Crystal record: B7N2P3As2 (R3m)

The starting structure is that of BN (F-43m), with 3/7 of the N replaced by P and 2/7 of the N replaced by As in one ordered arrangement.

r2SCAN: meta-GGA DFT (VASP), gave the structure
HSE06: hybrid DFT (VASP), at the r2SCAN geometry
PBEsol: plane-wave DFT (VASP), relaxed for itself

Computing times, on virtual CPUs of a shared Intel Xeon server
Method | k-points | One run
r2SCAN (VASP) | 9×9×9 | 4.4 min on 2 CPUs
PBEsol (VASP) | 9×9×9 | 2.1 min on 2 CPUs
HSE06 (VASP) | 5×5×5 | 11 min on 16 CPUs
One run is the wall time to compute the 14-atom cell from scratch, at fixed geometry with those k-points, plus any analysis of its bands, orbitals and charges, which differs between methods.

A machine-learned potential finds that this structure, once disturbed, distorts and gains at least 167 meV per atom. The formation energy's elemental references include orthorhombic P.

The crystal is trigonal (R3m). Its primitive cell in POSCAR format:
B7N2P3As2
1.0
3.1189 0 0
-1.5595 -2.7011 0
0 1.8007 -17.7284
B N P As
7 2 3 2
Direct
0.9958 0.9916 0.9874
0.7155 0.431 0.1465
0.4351 0.8702 0.3053
0.141 0.282 0.423
0.8578 0.7157 0.5735
0.5735 0.147 0.7205
0.2794 0.5587 0.8381
0.1112 0.2224 0.3337
0.2496 0.4992 0.7488
0.8211 0.6421 0.4632
0.537 0.074 0.611
0.9595 0.9189 0.8784
0.677 0.354 0.031
0.3965 0.7931 0.1896

Band gap (eV): r2SCAN gives 0.29, HSE06 gives 1.00, PBEsol gives 0.05
Formation energy (eV/atom): r2SCAN gives −0.144, PBEsol gives −0.120
Volume per atom (Å³): r2SCAN gives 10.67, PBEsol gives 10.58

The r2SCAN gap is so narrow that the bands may be crossed or inverted. mBJ in the program VASP has no result, as it failed a test of convergence.

At 0 K, the machine-learned potential PET-OMAD-S finds it unstable, with imaginary vibration in a supercell of 56 atoms (down to 127i cm⁻¹).